Relaxed structures: AuSn

In AuSn, every Sn atom was replaced by Li, Cd or Hg. Each began in the structure of AuSn, and the atoms and the lattice relaxed within its symmetry.

AuSn (P63/mmc), relaxed in PBE (VASP):
{"group": "P6_3/mmc", "cell": {"a": 4.413, "c": 5.657}, "sites": [["Au", "2a", 0, 0, 0], ["Sn", "2c", "1/3", "2/3", 0.25]]}

AuSn (P63/mmc), relaxed in PBE+D3(BJ) (Quantum ESPRESSO):
{"group": "P6_3/mmc", "cell": {"a": 4.348, "c": 5.6}, "sites": [["Au", "2a", 0, 0, 0], ["Sn", "2c", "1/3", "2/3", 0.25]]}

AuLi (P63/mmc), relaxed in PBE (VASP):
{"group": "P6_3/mmc", "cell": {"a": 4.02, "c": 5.426}, "sites": [["Au", "2a", 0, 0, 0], ["Li", "2c", "1/3", "2/3", 0.25]]}

AuLi (P63/mmc), relaxed in PBE+D3(BJ) (Quantum ESPRESSO):
{"group": "P6_3/mmc", "cell": {"a": 3.84, "c": 5.43}, "sites": [["Au", "2a", 0, 0, 0], ["Li", "2c", "1/3", "2/3", 0.25]]}

AuLi (P63/mmc), relaxed in r2SCAN (VASP):
{"group": "P6_3/mmc", "cell": {"a": 3.968, "c": 5.381}, "sites": [["Au", "2a", 0, 0, 0], ["Li", "2c", "1/3", "2/3", 0.25]]}

AuCd (P63/mmc), relaxed in PBE (VASP) (doubtful):
{"group": "P6_3/mmc", "cell": {"a": 4.404, "c": 5.506}, "sites": [["Au", "2a", 0, 0, 0], ["Cd", "2c", "1/3", "2/3", 0.25]]}

AuCd (P63/mmc), relaxed in PBE+D3(BJ) (Quantum ESPRESSO):
{"group": "P6_3/mmc", "cell": {"a": 4.308, "c": 5.465}, "sites": [["Au", "2a", 0, 0, 0], ["Cd", "2c", "1/3", "2/3", 0.25]]}

AuCd (P63/mmc), relaxed in r2SCAN (VASP):
{"group": "P6_3/mmc", "cell": {"a": 4.341, "c": 5.462}, "sites": [["Au", "2a", 0, 0, 0], ["Cd", "2c", "1/3", "2/3", 0.25]]}

AuHg (P63/mmc), relaxed in PBE+D3(BJ) (Quantum ESPRESSO):
{"group": "P6_3/mmc", "cell": {"a": 4.374, "c": 5.468}, "sites": [["Au", "2a", 0, 0, 0], ["Hg", "2c", "1/3", "2/3", 0.25]]}

AuHg (P63/mmc), relaxed in r2SCAN (VASP):
{"group": "P6_3/mmc", "cell": {"a": 4.425, "c": 5.452}, "sites": [["Au", "2a", 0, 0, 0], ["Hg", "2c", "1/3", "2/3", 0.25]]}

AuCd (P63/mmc), held on the lattice of AuSn, relaxed in PBE (VASP):
{"group": "P6_3/mmc", "cell": {"a": 4.412, "c": 5.657}, "sites": [["Au", "2a", 0, 0, 0], ["Cd", "2c", "1/3", "2/3", 0.25]]}

AuCd (P63/mmc), held on the lattice of AuSn, relaxed in PBE+D3(BJ) (Quantum ESPRESSO):
{"group": "P6_3/mmc", "cell": {"a": 4.349, "c": 5.6}, "sites": [["Au", "2a", 0, 0, 0], ["Cd", "2c", "1/3", "2/3", 0.25]]}

AuCd (P63/mmc), held on the lattice of AuSn, relaxed in r2SCAN (VASP):
{"group": "P6_3/mmc", "cell": {"a": 4.358, "c": 5.597}, "sites": [["Au", "2a", 0, 0, 0], ["Cd", "2c", "1/3", "2/3", 0.25]]}
